AuCuGa4 (P4/mmm)

AuCuGa4 was modelled from PtCuGa4 (P4/mmm) by replacing Pt by Au.

How was it computed?
r2SCAN: meta-GGA DFT (our DFT code), gave the structure
PBEsol: plane-wave DFT (our DFT code), relaxed for itself

Computing times, on virtual CPUs of a shared AMD EPYC server
Method | k-points | One run
r2SCAN (our DFT code) | 10×10×7 | 50 s on 1 CPU
PBEsol (our DFT code) | 10×10×7 | 37 s on 1 CPU
LAK (VASP) | 10×10×7 | not given
HSE06 (our DFT code) | 8×8×6 | 45 s on 6 CPUs
One run is the wall time to compute the 6-atom cell from scratch, at fixed geometry with those k-points, plus any analysis of its bands, orbitals and charges, which differs between methods.

The plasma energy is the unscreened one, from the bands' slopes on the Fermi surface, which was sampled on a fine grid of its own, and not on the k-mesh. It is not the plasmon's energy, which is shifted by transitions between bands. Among metals that have been measured, Drude fits to optical data mostly come within 10% of such values for simple and noble metals. They are up to about 40% lower for transition metals and their compounds, and lower still for strongly correlated ones. The mean over directions is a root mean square. Spin-orbit coupling can matter with Au: in tests on metals with 5d elements, it lowered the plasma energy by 5% typically and 17% at most. The resistivity is only the part that phonons cause in a perfect, ordered crystal, by the Boltzmann equation with harmonic phonons and no thermal expansion. In tests, half of 74 compounds measured 1.1 to 2 times r2SCAN's value, or 1.2 to 2.1 times PBEsol's, in part from their defects. A quarter measured more, carbides often several times as much, and a few about a third less than was computed. Spin-orbit coupling is left out, and can matter with Au: in tests with Ta, W, Re, Ir and Pt, leaving it out put the resistivity 4 to 36% low. The mean over directions is the inverse of the mean conductivity, and is near a polycrystal's value.

Where are the atoms?
The crystal is tetragonal (P4/mmm). Its primitive cell in POSCAR format:
AuCuGa4
1.0
4.1251 0 0
0 4.1251 0
0 0 6.1025
Cu Ga Au
1 4 1
Direct
0.5 0.5 0.5
0 0.5 0.272
0 0.5 0.728
0.5 0 0.272
0.5 0 0.728
0 0 0

What is known of its stability?
At 0 K, r2SCAN finds no imaginary vibration in a supercell of 108 atoms.

What does the calculation predict?
Method | Formation energy (eV/atom) | Volume per atom (Å³) | Resistivity from phonons at 300 K (mean over directions), in μΩ cm | Drude plasma energy (mean over directions), in eV
r2SCAN | −0.163 | 17.31 | 10.7 | 7.32
PBEsol | −0.178 | 17.18 | 10.1 | 7.27

It has no band gap in r2SCAN. It has none in HSE06 either.